Tetragonal TiPt2 from first principles

This crystal was modelled from MnPt2 (I41/amd) by replacing Mn by Ti.

VASP relaxed the cell in PBEsol, with PBE PAW potentials (Ti_sv, Pt), a 500 eV cutoff, Gaussian smearing of 0.1 eV. A copy was also relaxed with the machine-learned potential MACE-MPA-0.

Computing times, on virtual CPUs of a shared Intel Xeon server
Method | k-points | One run
PBEsol (VASP) | 8×8×8 | 2.2 min on 4 CPUs
r2SCAN (VASP) | 8×8×8 | 3 min on 6 CPUs
OFR2 (VASP) | 8×8×8 | 99 s on 6 CPUs
MACE-MPA-0 | n/a | under 1 s on 1 CPU
One run is the wall time to compute the 12-atom cell from scratch, at fixed geometry with those k-points, plus any analysis of its bands, orbitals and charges, which differs between methods.

The density of states is a broadened average over interpolated bands, and can be 20% or more from the value at the Fermi level itself.

The crystal is tetragonal (I41/amd). Its primitive cell in extended XYZ format, in Å:
12
Lattice="0 -3.8808 0 -3.8808 0 0 1.9404 -1.9404 -11.8726" pbc="T T T"
Ti 0 -3.881 -1.895
Ti -1.94 -3.881 -4.041
Ti -1.94 -3.881 -7.832
Ti -1.94 -1.94 -9.977
Pt 0 -3.881 -5.925
Pt -1.94 -3.881 -0.011
Pt -1.94 -3.881 -11.862
Pt -1.94 -1.94 -5.947
Pt -1.94 -1.94 -2.016
Pt 0 -1.94 -3.92
Pt 0 -1.94 -7.952
Pt 0 -3.881 -9.857

At 0 K, MACE-MPA-0 finds no imaginary vibration in a supercell of 48 atoms.

Property | PBEsol | MACE-MPA-0
Formation energy (eV/atom) | −0.884 | −0.885
Volume per atom (Å³) | 14.90 | 15.46
Bulk modulus (GPa) | n/a | 231
Density of states within 0.4 eV of E_F (states/eV per atom) | 0.94 | n/a

It has no band gap in PBEsol, and the states at the Fermi level are mainly Ti d and Pt d.